InBAl3Sb5 (Imm2)

InBAl3Sb5 was derived from InGaAl3Sb5 (Imm2; itself made from AlSb by substitution) by replacing Ga by B.

How was it computed?
Structure relaxed by r2SCAN in our DFT code. Also run on that structure: the hybrid HSE06 (VASP). Relaxed separately: PBEsol (our DFT code).

Computing times, on virtual CPUs of a shared AMD EPYC server
Method | k-points | One run
r2SCAN (our DFT code) | 6×6×6 | 2.1 min on 1 CPU
PBEsol (our DFT code) | 6×6×6 | 76 s on 1 CPU
TM (VASP) | 6×6×6 | not given
r2SCAN+SOC (our DFT code) | 6×6×6 | 2.4 min on 2 CPUs
r2SCANh (VASP) | 3×3×3 | not given
HSE06 (VASP) | 3×3×3 | not given
One run is the wall time to compute the 10-atom cell from scratch, at fixed geometry with those k-points, plus any analysis of its bands, orbitals and charges, which differs between methods.

Spin-orbit coupling is left out of the properties listed below, though the crystal holds Sb.

Where are the atoms?
The crystal is orthorhombic (Imm2). Its primitive cell in fractional coordinates:
a, b, c = 4.27, 4.269, 15.727 Å; α, β, γ = 97.8°, 82.2°, 90°
Al 0.3898 0.6102 0.2204
Al 0.2079 0.7921 0.5843
Al 0.6058 0.3942 0.7884
B 0.7988 0.2012 0.4024
In 0.9977 0.0023 0.0045
Sb 0.9401 0.5599 0.1198
Sb 0.3384 0.1616 0.3233
Sb 0.7592 0.7408 0.4816
Sb 0.1569 0.3431 0.6861
Sb 0.5554 0.9446 0.8893

What does the calculation predict?
Method | Band gap (eV) | Formation energy (eV/atom) | Volume per atom (Å³) | Bulk modulus (GPa)
r2SCAN | 0.18 | −0.016 | 28.13 | n/a
HSE06 | 0.59 | n/a | n/a | n/a
PBEsol | 0.00 | 0.112 | 27.72 | 57

The r2SCAN gap is so narrow that the bands may be crossed or inverted.

What is known of its stability?
At 0 K, r2SCAN finds no imaginary vibration at the zone centre.